Magnetic moments of Sm3Co2Si3 (Cmcm)

The starting structure is that of Tm3Fe2Ge3 (Cmcm), with Tm replaced by Sm, Fe replaced by Co, and Ge replaced by Si.

VASP relaxed the atoms and the lattice in PBE, with PBE PAW potentials (Si, Co, Sm_3), a 520 eV cutoff, Gaussian smearing of 0.1 eV and 7×7×2 k-points along the computed cell's own vectors. The spins are collinear and spin–orbit coupling is left out, so no moment has an orbital part. An atom's moment is the part within a sphere round it, so the atoms' moments needn't add up to the cell's.

Computing times, on virtual CPUs of a shared server
Method | k-points | Work | Runs | Total CPU time
PBE (VASP) | 7×7×2 | 1 cell of 16 atoms, relaxed | 6 | 4.1 h
A total includes any relaxation, mostly from another method's geometry, and further runs for band edges, spin states, other properties or references, whose cells and meshes can differ.

The 4f electrons of Sm are frozen in the core, as in Sm³⁺, so no computed moment includes theirs. By Hund's rules the free ion has 0.71 μB, from spin and orbit together, and a crystal's field can lower that. The PBE formation energy is against the pure elements, each relaxed by the same method, and has no fitted corrections. In a test on known compounds, such values lay typically 0.05 eV per atom from measured enthalpies, and over 0.18 in one case of ten. It doesn't show whether the crystal is stable against other compounds.

Net spin moment of the 16-atom cell, without the 4f electrons of Sm: PBE gives 0.00 μB
Formation energy: PBE gives −0.662 eV/atom
Volume: PBE gives 19.27 Å³ per atom

In PBE the state given has no atom with a moment of 0.1 μB or more, and no gap or one of under 0.1 eV. Its spins started with sizes of 2.5 μB on Co. The crystal was first relaxed from a start with parallel spins, and two other patterns of signs were then tried at that geometry. Both ended with much the same moments as the first. An order that wasn't tried may lie lower. The relaxation kept the symmetry of the atoms and their starting spins. Any distortions of under 0.02 Å were then averaged out.

The crystal is orthorhombic, Cmcm (No. 63), with a = 4.126 Å, b = 10.771 Å, c = 13.878 Å. These and the sites are of the conventional cell, and the computed one has 16 atoms.

Element | Site | Position | Spin moment in PBE, without the 4f electrons of Sm (μB)
Si | 4c | 0, 0.6712, 1/4 | 0.00
Si | 8f | 0, 0.3740, 0.0418 | 0.00
Co | 8f | 0, 0.2183, 0.5748 | 0.00
Sm | 4c | 0, 0.3618, 1/4 | 0.00
Sm | 8f | 0, 0.0794, 0.1115 | 0.00